Computed properties of Ag2Pb3 (P63/mmc)

Ag2Pb3 was modelled from Au2Ge3 (P63/mmc) by replacing Au by Ag, then replacing Ge by Pb.

Method
Our DFT code relaxed the cell in PBEsol, with our DFT code's soft PAW datasets, plane waves to 420 eV, Gaussian smearing of 0.1 eV. A copy was also relaxed with the machine-learned potential PET-OMAD-S.

Computing times, on virtual CPUs of a shared AMD EPYC server
Method | k-points | One run
PBEsol (our DFT code) | 8×8×2 | 34 s on 1 CPU
PET-OMAD-S | n/a | under 1 s on 1 CPU
One run is the wall time to compute the 10-atom cell from scratch, at fixed geometry with those k-points, plus any analysis of its bands, orbitals and charges, which differs between methods.

PBEsol: This metal's shear constants change too much with the k-mesh or smearing to give. The density of states is a broadened average over interpolated bands, and can be 20% or more from the value at the Fermi level itself.

Structure
The crystal is hexagonal (P63/mmc). Its primitive cell in POSCAR format:
Ag2Pb3
1.0
4.6539 0 0
-2.3269 4.0304 0
0 0 13.9483
Pb Ag
6 4
Direct
0 0 0.25
0 0 0.75
0.3333 0.6667 0.5715
0.6667 0.3333 0.4285
0.6667 0.3333 0.0715
0.3333 0.6667 0.9285
0.3333 0.6667 0.1498
0.6667 0.3333 0.8502
0.6667 0.3333 0.6498
0.3333 0.6667 0.3502

Stability
At 0 K, PBEsol finds no imaginary vibration at the zone centre. In PBEsol it is unstable against its elements.

Properties
Property | PBEsol | PET-OMAD-S
Formation energy (eV/atom) | 0.090 | 0.094
Volume per atom (Å³) | 26.16 | 26.24
Bulk modulus (GPa) | 58 | 51
Density of states at E_F (states/eV per atom) | 0.47 | n/a
Highest phonon at Γ (cm⁻¹) | 132 | 144

It has no band gap in PBEsol. r2SCAN in our DFT code has no result, as it relaxes the parent to another structure. r2SCAN in the program VASP has no result, as it relaxes the parent to another structure.